Monoclinic ZrW2N3 from first principles

This crystal was derived from TiW2N3 (Cm; itself made from WN by substitution) by replacing Ti by Zr.

Method
We optimised the atoms and lattice with plane-wave r2SCAN in our DFT code, keeping the symmetry. For comparison we relaxed it with PBEsol (our DFT code).

Computing times, on virtual CPUs of a shared AMD EPYC server
Method | k-points | One run
r2SCAN (our DFT code) | 15×15×7 | 2.6 min on 1 CPU
PBEsol (our DFT code) | 15×15×7 | 96 s on 1 CPU
mBEEF (VASP) | 15×15×7 | not given
rSCAN (VASP) | 15×15×7 | not given
HSE06 (our DFT code) | 12×12×6 | 1.7 min on 6 CPUs
One run is the wall time to compute the 6-atom cell from scratch, at fixed geometry with those k-points, plus any analysis of its bands, orbitals and charges, which differs between methods.

The plasma energy is the unscreened one, from the bands' slopes on the Fermi surface, which was sampled on a fine grid of its own, and not on the k-mesh. It is not the plasmon's energy, which is shifted by transitions between bands. Among metals that have been measured, Drude fits to optical data mostly come within 10% of such values for simple and noble metals. They are up to about 40% lower for transition metals and their compounds, and lower still for strongly correlated ones. The mean over directions is a root mean square. Spin-orbit coupling can matter with W: in tests on metals with 5d elements, it lowered the plasma energy by 5% typically and 17% at most. The resistivity is only the part that phonons cause in a perfect, ordered crystal, by the Boltzmann equation with harmonic phonons and no thermal expansion. In tests, half of 74 compounds measured 1.1 to 2 times r2SCAN's value, or 1.2 to 2.1 times PBEsol's, in part from their defects. A quarter measured more, carbides often several times as much, and a few about a third less than was computed. Spin-orbit coupling is left out, and can matter with W: in tests with Ta, W, Re, Ir and Pt, leaving it out put the resistivity 4 to 36% low. The mean over directions is the inverse of the mean conductivity, and is near a polycrystal's value.

Properties
Formation energy (eV/atom): r2SCAN gives −0.787, PBEsol gives −0.849
Volume per atom (Å³): r2SCAN gives 10.79, PBEsol gives 10.61
Resistivity from phonons at 300 K (mean over directions), in μΩ cm: r2SCAN gives 44.4, PBEsol gives 39.0
Drude plasma energy (mean over directions), in eV: r2SCAN gives 3.85, PBEsol gives 3.94

It has no band gap in r2SCAN, and the states at the Fermi level are mainly W d. It has none in HSE06 either.

Stability
At 0 K, r2SCAN finds no imaginary vibration in a supercell of 300 atoms.

Structure
data_ZrW2N3
_symmetry_space_group_name_H-M 'Cm'
_symmetry_Int_Tables_number 8
_cell_length_a 7.666
_cell_length_b 2.925
_cell_length_c 5.9
_cell_angle_alpha 90
_cell_angle_beta 101.78
_cell_angle_gamma 90
loop_
_atom_site_label
_atom_site_fract_x
_atom_site_fract_y
_atom_site_fract_z
N1 0.5512 0 0.8778
N2 0.2201 0 0.5582
N3 0.8957 0 0.235
Zr1 0.1673 0 0.1676
W1 0.835 0 0.8226
W2 0.4973 0 0.5055